Relaxed structures: MnPd8

Films of MnPd8 were cut with (100) or (110) faces. Each has the bulk's composition, and bare surfaces. Indices refer to the conventional cell of the ordered crystal (I4/mmm). On the cubic axes of the simpler crystal in which Mn and Pd aren't told apart, (100) is of the type {110} and (110) is of the type {100}. The in-plane lattice was held at the bulk's, and all atoms relaxed.

The (100) surface of MnPd8 (I4/mmm), 8.2 Å film, spin-polarized, relaxed in PBEsol:
18
Lattice="8.2006 0 0 0 3.8639 0 0 0 19.8755" pbc="T T F"
Pd 0 0 6.61
Pd 2.764 0 6.579
Pd 5.436 0 6.579
Mn 4.1 1.932 7.841
Pd 1.381 1.932 7.878
Pd 6.82 1.932 7.878
Pd 2.749 0 9.218
Pd 5.452 0 9.218
Pd 0 0 9.307
Pd 4.1 1.932 10.568
Pd 1.352 1.932 10.657
Pd 6.849 1.932 10.657
Mn 0 0 12.034
Pd 2.72 0 11.997
Pd 5.481 0 11.997
Pd 1.336 1.932 13.296
Pd 4.1 1.932 13.266
Pd 6.865 1.932 13.296

The (110) surface of MnPd8 (I4/mmm), 11.6 Å film, spin-polarized, relaxed in PBEsol:
18
Lattice="6.112 0.0001 0 -1.2214 3.6658 0 0 0 22.6347" pbc="T T F"
Pd 0 0 6.541
Pd 3.69 1.23 6.548
Pd 1.2 2.436 6.548
Pd 1.809 0.603 8.429
Mn -0.611 1.833 8.407
Pd 3.081 3.063 8.429
Pd 0 0 10.324
Pd 3.685 1.228 10.34
Pd 1.205 2.438 10.34
Pd 1.816 0.605 12.295
Pd -0.611 1.833 12.311
Pd 3.074 3.061 12.295
Mn 0 0 14.228
Pd 3.692 1.23 14.206
Pd 1.199 2.436 14.206
Pd 1.811 0.603 16.087
Pd -0.611 1.833 16.094
Pd 3.08 3.063 16.087
